Relaxed structures: OsP4

In OsP4, every P atom was replaced by As or Sb. Each began in the structure of OsP4, and the atoms and the lattice relaxed within its symmetry.

OsP4 (C2221), relaxed in r2SCAN (our DFT code):
{"group": "C222_1", "cell": {"a": 5.128, "b": 10.665, "c": 5.718}, "sites": [["Os", "4b", 0, 0.1696, 0.75], ["P", "8c", 0.1763, 0.1807, 0.1407], ["P", "8c", 0.2032, 0.4885, 0.1931]]}

OsP4 (C2221), relaxed in TPSS (VASP):
{"group": "C222_1", "cell": {"a": 5.143, "b": 10.687, "c": 5.726}, "sites": [["Os", "4b", 0, 0.1695, 0.75], ["P", "8c", 0.1763, 0.181, 0.1406], ["P", "8c", 0.2031, 0.4895, 0.1932]]}

OsAs4 (C2221), relaxed in PBEsol (VASP):
{"group": "C222_1", "cell": {"a": 5.52, "b": 11.304, "c": 6.054}, "sites": [["As", "8c", 0.1777, 0.1878, 0.1277], ["As", "8c", 0.2133, 0.4833, 0.2002], ["Os", "4b", 0, 0.1767, 0.75]]}

OsSb4 (C2221), relaxed in PBEsol (VASP):
{"group": "C222_1", "cell": {"a": 6.141, "b": 12.385, "c": 6.637}, "sites": [["Os", "4b", 0, 0.1845, 0.75], ["Sb", "8c", 0.18, 0.1949, 0.1135], ["Sb", "8c", 0.2265, 0.4763, 0.209]]}

OsSb4 (C2221), relaxed in TPSS (VASP):
{"group": "C222_1", "cell": {"a": 6.182, "b": 12.477, "c": 6.686}, "sites": [["Os", "4b", 0, 0.1847, 0.75], ["Sb", "8c", 0.1797, 0.1952, 0.1134], ["Sb", "8c", 0.2266, 0.4762, 0.2087]]}
